Relaxed structures: Cr2Ru5Rh5

The Ru and Rh atoms of Cr2Ru5Rh5 were arranged in different patterns on the sites that they share. All patterns used one cell of 12 atoms with 10 of these sites, and the atoms and the lattice relaxed.

Cr2Ru5Rh5 (Pmmm), relaxed in r2SCAN (VASP):
{"group": "Pmmm", "cell": {"a": 3.766, "b": 3.802, "c": 11.152}, "sites": [["Cr", "1a", 0, 0, 0], ["Cr", "1f", 0.5, 0.5, 0], ["Rh", "1g", 0, 0.5, 0.5], ["Rh", "2r", 0, 0.5, 0.1588], ["Rh", "2t", 0.5, 0.5, 0.3318], ["Ru", "1d", 0.5, 0, 0.5], ["Ru", "2q", 0, 0, 0.3305], ["Ru", "2s", 0.5, 0, 0.1523]]}

Cr2Ru5Rh5 (Pmmm), relaxed in PBEsol (Quantum ESPRESSO):
{"group": "Pmmm", "cell": {"a": 3.745, "b": 3.777, "c": 11.104}, "sites": [["Cr", "1a", 0, 0, 0], ["Cr", "1f", 0.5, 0.5, 0], ["Rh", "1g", 0, 0.5, 0.5], ["Rh", "2r", 0, 0.5, 0.1591], ["Rh", "2t", 0.5, 0.5, 0.3319], ["Ru", "1d", 0.5, 0, 0.5], ["Ru", "2q", 0, 0, 0.3306], ["Ru", "2s", 0.5, 0, 0.1538]]}

Cr2Ru5Rh5 (P-4m2), relaxed in PBEsol (Quantum ESPRESSO):
{"group": "P-4m2", "cell": {"a": 3.758, "c": 11.123}, "sites": [["Cr", "2g", 0, 0.5, 0.9997], ["Rh", "1c", 0.5, 0.5, 0.5], ["Rh", "2e", 0, 0, 0.157], ["Rh", "2g", 0, 0.5, 0.67], ["Ru", "1d", 0, 0, 0.5], ["Ru", "2f", 0.5, 0.5, 0.1563], ["Ru", "2g", 0, 0.5, 0.3321]]}

Cr2Ru5Rh5 (P4mm), P4mm order with 62% unlike pairs, relaxed in PBEsol (Quantum ESPRESSO):
{"group": "P4mm", "cell": {"a": 3.742, "c": 11.218}, "sites": [["Cr", "2c", 0, 0.5, 0.9993], ["Rh", "1a", 0, 0, 0.157], ["Rh", "1a", 0, 0, 0.4999], ["Rh", "1a", 0, 0, 0.8398], ["Rh", "1b", 0.5, 0.5, 0.1581], ["Rh", "1b", 0.5, 0.5, 0.499], ["Ru", "1b", 0.5, 0.5, 0.8419], ["Ru", "2c", 0, 0.5, 0.3311], ["Ru", "2c", 0, 0.5, 0.6718]]}
